Relaxed structures: PbO

A uniaxial stress strained a sheet of PbO along a shortest lattice vector. Positive strain is tensile. The atoms and the rest of the lattice relaxed, so that the only stress is the imposed one.

A sheet of PbO, relaxed in PBEsol (VASP):
4
Lattice="3.9694 0 0 0 3.9694 0 0 0 15.4387" pbc="T T F"
Pb 1.985 0 6.521
O 0 0 7.719
O 1.985 1.985 7.719
Pb 0 1.985 8.918

A sheet of PbO, +0.5% uniaxial strain along a shortest lattice vector, relaxed in PBEsol (VASP):
4
Lattice="3.9893 0 0 0 3.9492 0 0 0 15.4387" pbc="T T F"
Pb 1.995 0 6.521
O 0 0 7.708
O 1.995 1.975 7.73
Pb 0 1.975 8.918

A sheet of PbO, +1% uniaxial strain along a shortest lattice vector, relaxed in PBEsol (VASP):
4
Lattice="4.0091 0 0 0 3.9291 0 0 0 15.4387" pbc="T T F"
Pb 2.005 0 6.521
O 0 0 7.697
O 2.005 1.965 7.742
Pb 0 1.965 8.918

A sheet of PbO, +2% uniaxial strain along a shortest lattice vector, relaxed in PBEsol (VASP):
4
Lattice="4.0488 0 0 0 3.8886 0 0 0 15.4387" pbc="T T F"
Pb 2.024 0 6.521
O 0 0 7.674
O 2.024 1.944 7.764
Pb 0 1.944 8.917

A sheet of PbO, +2% uniaxial strain along a shortest lattice vector, other dimensions held, relaxed in PBEsol (VASP):
4
Lattice="4.0488 0 0 0 3.9694 0 0 0 15.4387" pbc="T T F"
Pb 2.024 0 6.537
O 0 0 7.697
O 2.024 1.985 7.741
Pb 0 1.985 8.902
